Crystal record: ScFeSi (P-62m)

This crystal was derived from ScRuSi (P-62m) by replacing Ru by Fe.

Method
We optimised the atoms and lattice with plane-wave PBEsol in VASP, keeping the symmetry. We then ran r2SCAN+SOC (VASP) on the result. For comparison we relaxed it with LDA (GPAW).

Computing times, on virtual CPUs of a shared Intel Xeon server
Method | k-points | One run
PBEsol (VASP) | 5×5×9 | not given
LDA (GPAW) | 5×5×9 | 3.6 min on 4 CPUs
r2SCAN+SOC (VASP) | 5×5×9 | not given
OFR2 (VASP) | 5×5×9 | not given
PBEsol+DMFT (w2dynamics) | 10×6×6 | not given
One run is the wall time to compute the 9-atom cell from scratch, at fixed geometry with those k-points, plus any analysis of its bands, orbitals and charges, which differs between methods. DMFT's k-points and times are for primitive cells, which can have fewer atoms, and one run covers its bands and all the iterations of its loop.

Optical values are for the mean permittivity over polarisations, from direct transitions, broadened by 0.1 eV or more, and lack excitons, local fields and phonons. They have a k-mesh of their own (8×8×12), which can leave them a few per cent off. Free electrons have Gaussian fillings of 0.2 eV here, and an assumed damping of 0.1 eV. In tests on known metals, the reflectance of orange or red light was typically 5 points off, but up to 30 in coloured ones such as copper and gold. In tests on known crystals, the index and extinction at 193 nm were typically 0.1 off, and at times 0.6. The density of states is a broadened average over interpolated bands, and can be 20% or more from the value at the Fermi level itself. The spins were started parallel, and another order may lie lower.

Structure
data_ScFeSi
_symmetry_space_group_name_H-M 'P-62m'
_symmetry_Int_Tables_number 189
_cell_length_a 6.569
_cell_length_b 6.569
_cell_length_c 3.393
_cell_angle_alpha 90
_cell_angle_beta 90
_cell_angle_gamma 120
loop_
_atom_site_label
_atom_site_fract_x
_atom_site_fract_y
_atom_site_fract_z
Si1 0 0 0
Si2 0.3333 0.6667 0.5
Sc1 0 0.4036 0
Fe1 0 0.7529 0.5

Properties
Formation energy (eV/atom): PBEsol gives −0.689
Spin moment per atom (μB): PBEsol gives 0.07, r2SCAN+SOC gives 0.58, LDA gives 0.00
Volume per atom (Å³): PBEsol gives 14.09
Reflectance at 589 nm (%): PBEsol gives 52.5
Refractive index at 589 nm: PBEsol gives 3.83
Extinction coefficient at 193 nm: PBEsol gives 2.13
Density of states within 0.4 eV of E_F (states/eV per atom): PBEsol gives 0.76, r2SCAN+SOC gives 0.76, LDA gives 0.70

It has no band gap in PBEsol, and the states at the Fermi level are mainly Fe d. r2SCAN in the program VASP has no result, as it relaxes the crystal to another structure. The machine-learned potential PET-OMat-S has no result, as it relaxes the crystal to another structure. Dynamical mean-field theory (PBEsol+DMFT in w2dynamics; U = 6.6 eV and J = 0.82 eV on Fe d) describes the paramagnet at 600 K. Such results depend on U and J. The paramagnet is a Fermi liquid. It has a mass enhancement of 1.6 and no large unscreened d moment.